Relaxed structures: Zn5Sn

Hydrostatic pressure was applied to Zn5Sn. The atoms and the lattice relaxed at each pressure.

Zn5Sn (R32), at 5 GPa, relaxed in PBE (VASP):
{"group": "R32", "cell": {"a": 4.559, "c": 17.168}, "sites": [["Sn", "3a", 0, 0, 0], ["Zn", "6c", 0, 0, 0.2923], ["Zn", "9e", 0, 0.6736, 0.5]]}

Zn5Sn (R32), at 10 GPa, relaxed in PBE (VASP):
{"group": "R32", "cell": {"a": 4.564, "c": 15.997}, "sites": [["Sn", "3a", 0, 0, 0], ["Zn", "6c", 0, 0, 0.2988], ["Zn", "9e", 0, 0.6765, 0.5]]}

Zn5Sn (R32), at 15 GPa, relaxed in PBE (VASP):
{"group": "R32", "cell": {"a": 4.52, "c": 15.565}, "sites": [["Sn", "3a", 0, 0, 0], ["Zn", "6c", 0, 0, 0.3016], ["Zn", "9e", 0, 0.6767, 0.5]]}
